Relaxed structures: CdS

The crystal structure of CdS was changed from wurtzite to zinc blende, rocksalt or NiAs type. The composition was held, and the atoms and the lattice relaxed within each structure's symmetry.

CdS (P63mc), relaxed in PBE+D3(BJ) (CP2K):
{"group": "P6_3mc", "cell": {"a": 4.171, "c": 6.796}, "sites": [["Cd", "2b", "1/3", "2/3", 0.0004], ["S", "2b", "1/3", "2/3", 0.3766]]}

CdS (F-43m), relaxed in PBE+D3(BJ) (CP2K):
{"group": "F-43m", "cell": {"a": 5.892}, "sites": [["Cd", "4a", 0, 0, 0], ["S", "4c", 0.25, 0.25, 0.25]]}

CdS (Fm-3m), relaxed in PBEsol (VASP):
{"group": "Fm-3m", "cell": {"a": 5.406}, "sites": [["Cd", "4a", 0, 0, 0], ["S", "4b", 0, 0, 0.5]]}

CdS (Fm-3m), relaxed in PBE+D3(BJ) (CP2K):
{"group": "Fm-3m", "cell": {"a": 5.461}, "sites": [["Cd", "4a", 0, 0, 0], ["S", "4b", 0, 0, 0.5]]}

CdS (P63/mmc), relaxed in PBEsol (VASP):
{"group": "P6_3/mmc", "cell": {"a": 3.815, "c": 6.374}, "sites": [["Cd", "2a", 0, 0, 0], ["S", "2c", "1/3", "2/3", 0.25]]}

CdS (P63/mmc), relaxed in r2SCAN (GPAW):
{"group": "P6_3/mmc", "cell": {"a": 3.838, "c": 6.441}, "sites": [["Cd", "2a", 0, 0, 0], ["S", "2c", "1/3", "2/3", 0.25]]}

CdS (P63/mmc), relaxed in PBE+D3(BJ) (CP2K):
{"group": "P6_3/mmc", "cell": {"a": 3.84, "c": 6.453}, "sites": [["Cd", "2a", 0, 0, 0], ["S", "2c", "1/3", "2/3", 0.25]]}
